Relaxed structures: SrZrZn4Sb4

In SrZrZn4Sb4, every Zr atom was replaced by Ti, Hf or Ta. Each began in the structure of SrZrZn4Sb4, and the atoms and the lattice relaxed within its symmetry.

SrZrZn4Sb4 (P2/m), unstable to distortion according to a learned potential, relaxed in PBEsol (VASP):
{"group": "P2/m", "cell": {"a": 6.903, "b": 4.499, "c": 7.781, "beta": 90.81}, "sites": [["Sb", "2m", 0.2343, 0, 0.653], ["Sb", "2n", 0.2785, 0.5, 0.1866], ["Sr", "1a", 0, 0, 0], ["Zn", "2m", 0.3737, 0, 0.3421], ["Zn", "2n", 0.3239, 0.5, 0.8346], ["Zr", "1f", 0, 0.5, 0.5]]}
